Relaxed structures: ScZn2Ge

One point defect at a time was put into ScZn2Ge: Zn-on-Sc antisite; Sc-on-Ge antisite; H interstitial. The perfect cell has 32 atoms. Its lattice was held, and the atoms relaxed.

ScZn2Ge (P4/mmm), relaxed in r2SCAN+rVV10:
{"group": "P4/mmm", "cell": {"a": 3.929, "c": 4.177}, "sites": [["Ge", "1c", 0.5, 0.5, 0], ["Sc", "1a", 0, 0, 0], ["Zn", "2e", 0, 0.5, 0.5]]}

A neutral Zn-on-Sc antisite in ScZn2Ge (P4/mmm), 32-atom cell, relaxed in r2SCAN:
{"group": "I4/mmm", "cell": {"a": 11.151, "c": 8.403}, "sites": [["Ge", "8i", 0, 0.2491, 0], ["Ge", "8j", 0, 0.2491, 0.5], ["Sc", "2b", 0, 0, 0.5], ["Sc", "4c", 0, 0.5, 0], ["Sc", "8h", 0.2467, 0.2467, 0.5], ["Zn", "2a", 0, 0, 0], ["Zn", "16k", 0.1253, 0.3747, 0.25], ["Zn", "16m", 0.1228, 0.1228, 0.2403]]}

A neutral Zn-on-Sc antisite in ScZn2Ge (P4/mmm), 32-atom cell, relaxed in PBEsol:
{"group": "I4/mmm", "cell": {"a": 11.067, "c": 8.334}, "sites": [["Ge", "8i", 0, 0.2493, 0], ["Ge", "8j", 0, 0.2493, 0.5], ["Sc", "2b", 0, 0, 0.5], ["Sc", "4c", 0, 0.5, 0], ["Sc", "8h", 0.2467, 0.2467, 0.5], ["Zn", "2a", 0, 0, 0], ["Zn", "16k", 0.1253, 0.3747, 0.25], ["Zn", "16m", 0.1231, 0.1231, 0.2413]]}

A neutral Zn-on-Sc antisite in ScZn2Ge (P4/mmm), 32-atom cell, relaxed in r2SCAN+rVV10:
{"group": "I4/mmm", "cell": {"a": 11.112, "c": 8.354}, "sites": [["Ge", "8i", 0, 0.2491, 0], ["Ge", "8j", 0, 0.2491, 0.5], ["Sc", "2b", 0, 0, 0.5], ["Sc", "4c", 0, 0.5, 0], ["Sc", "8h", 0.2467, 0.2467, 0.5], ["Zn", "2a", 0, 0, 0], ["Zn", "16k", 0.1253, 0.3747, 0.25], ["Zn", "16m", 0.1228, 0.1228, 0.2403]]}

A neutral Sc-on-Ge antisite in ScZn2Ge (P4/mmm), 32-atom cell, relaxed in r2SCAN:
{"group": "I4/mmm", "cell": {"a": 11.151, "c": 8.403}, "sites": [["Ge", "2b", 0, 0, 0.5], ["Ge", "4c", 0, 0.5, 0], ["Ge", "8h", 0.2495, 0.2495, 0.5], ["Sc", "2a", 0, 0, 0], ["Sc", "8i", 0, 0.2596, 0], ["Sc", "8j", 0, 0.2497, 0.5], ["Zn", "16k", 0.1235, 0.3765, 0.25], ["Zn", "16m", 0.1243, 0.1243, 0.2454]]}

A neutral Sc-on-Ge antisite in ScZn2Ge (P4/mmm), 32-atom cell, relaxed in PBEsol:
{"group": "I4/mmm", "cell": {"a": 11.067, "c": 8.334}, "sites": [["Ge", "2b", 0, 0, 0.5], ["Ge", "4c", 0, 0.5, 0], ["Ge", "8h", 0.2499, 0.2499, 0.5], ["Sc", "2a", 0, 0, 0], ["Sc", "8i", 0, 0.2592, 0], ["Sc", "8j", 0, 0.2498, 0.5], ["Zn", "16k", 0.1237, 0.3763, 0.25], ["Zn", "16m", 0.1245, 0.1245, 0.2463]]}

A neutral Sc-on-Ge antisite in ScZn2Ge (P4/mmm), 32-atom cell, relaxed in r2SCAN+rVV10:
{"group": "I4/mmm", "cell": {"a": 11.112, "c": 8.354}, "sites": [["Ge", "2b", 0, 0, 0.5], ["Ge", "4c", 0, 0.5, 0], ["Ge", "8h", 0.2497, 0.2497, 0.5], ["Sc", "2a", 0, 0, 0], ["Sc", "8i", 0, 0.2593, 0], ["Sc", "8j", 0, 0.2497, 0.5], ["Zn", "16k", 0.1236, 0.3764, 0.25], ["Zn", "16m", 0.1245, 0.1245, 0.2458]]}

A neutral H interstitial in ScZn2Ge (P4/mmm), 32-atom cell, relaxed in r2SCAN:
{"group": "Imm2", "cell": {"a": 8.403, "b": 11.151, "c": 11.151}, "sites": [["Ge", "4c", 0.248, 0, 0.0073], ["Ge", "4c", 0.2485, 0, 0.5065], ["Ge", "8e", 0.2495, 0.25, 0.2555], ["H", "2b", 0, 0.5, 0.2979], ["Sc", "4c", 0.2408, 0.5, 0.257], ["Sc", "4c", 0.2498, 0.5, 0.7563], ["Sc", "8e", 0.2498, 0.2501, 0.5055], ["Zn", "4d", 0, 0.1212, 0.3813], ["Zn", "4d", 0, 0.1234, 0.633], ["Zn", "4d", 0, 0.1235, 0.8787], ["Zn", "4d", 0, 0.1236, 0.1296], ["Zn", "4d", 0, 0.3603, 0.386], ["Zn", "4d", 0, 0.3709, 0.1193], ["Zn", "4d", 0, 0.3731, 0.8768], ["Zn", "4d", 0, 0.3757, 0.6302]]}

A neutral H interstitial in ScZn2Ge (P4/mmm), 32-atom cell, relaxed in PBEsol:
{"group": "Imm2", "cell": {"a": 8.334, "b": 11.067, "c": 11.067}, "sites": [["Ge", "4c", 0.2499, 0.5, 0.5067], ["Ge", "4c", 0.25, 0.5, 0.0064], ["Ge", "8e", 0.2495, 0.25, 0.256], ["H", "2b", 0, 0.5, 0.2761], ["Sc", "4c", 0.2437, 0.5, 0.2566], ["Sc", "4c", 0.25, 0.5, 0.7564], ["Sc", "8e", 0.2498, 0.2501, 0.506], ["Zn", "4d", 0, 0.1225, 0.3816], ["Zn", "4d", 0, 0.1234, 0.1304], ["Zn", "4d", 0, 0.1237, 0.6326], ["Zn", "4d", 0, 0.1238, 0.8798], ["Zn", "4d", 0, 0.3651, 0.3878], ["Zn", "4d", 0, 0.3691, 0.1224], ["Zn", "4d", 0, 0.374, 0.8784], ["Zn", "4d", 0, 0.3749, 0.6322]]}

A neutral H interstitial in ScZn2Ge (P4/mmm), 32-atom cell, relaxed in r2SCAN+rVV10:
{"group": "Imm2", "cell": {"a": 8.354, "b": 11.112, "c": 11.112}, "sites": [["Ge", "4c", 0.2485, 0.5, 0.4944], ["Ge", "4c", 0.2489, 0.5, 0.9951], ["Ge", "8e", 0.2495, 0.25, 0.246], ["H", "2a", 0, 0, 0.2067], ["Sc", "4c", 0.2416, 0, 0.2447], ["Sc", "4c", 0.2498, 0, 0.7452], ["Sc", "8e", 0.2498, 0.2499, 0.996], ["Zn", "4d", 0, 0.1244, 0.8711], ["Zn", "4d", 0, 0.1267, 0.6243], ["Zn", "4d", 0, 0.1293, 0.3815], ["Zn", "4d", 0, 0.1388, 0.1154], ["Zn", "4d", 0, 0.3764, 0.3718], ["Zn", "4d", 0, 0.3764, 0.6226], ["Zn", "4d", 0, 0.3765, 0.8687], ["Zn", "4d", 0, 0.3785, 0.1201]]}
